HfSi2C2Sn (Imm2)

This crystal was derived from GeSi2C2Sn (Imm2; itself made from SiC by substitution) by replacing Ge by Hf.

Structure relaxed by r2SCAN in the program VASP. Relaxed separately: the machine-learned potential PET-OMAD-S.

Computing times, on virtual CPUs of a shared server
Method | k-points | One run
r2SCAN (VASP) | 13×13×13 | not given
r2SCAN (GPAW) | 13×13×13 | 17 min on 8 CPUs
r2SCAN+rVV10 (VASP) | 13×13×13 | not given
PET-OMAD-S | n/a | under 1 s on 1 CPU
One run is the wall time to compute the 6-atom cell from scratch, at fixed geometry with those k-points, plus any analysis of its bands, orbitals and charges, which differs between methods.

An atom moved by 0.9 Å as the cell relaxed, so its bonds may not be those that it was built with. The density of states is a broadened average over interpolated bands, and can be 20% or more from the value at the Fermi level itself. The formation energy's elemental references include diamond-cubic C.

Orthorhombic, Imm2 (No. 44), with a = 3.111 Å, b = 10.974 Å, c = 5.221 Å
C 4d (0, 0.2845, 0.997)
Si 4d (0, 0.2735, 0.349)
Hf 2b (0, 1/2, 0.039)
Sn 2a (0, 0, 0.018)

Method | Formation energy (eV/atom) | Volume per atom (Å³) | Density of states at E_F (states/eV per atom)
r2SCAN | −0.025 | 14.85 | 0.16
PET-OMAD-S | −0.015 | 14.68 | n/a

It has no band gap in r2SCAN.

At 0 K, PET-OMAD-S finds it unstable, with imaginary vibration at the zone centre (down to 58i cm⁻¹).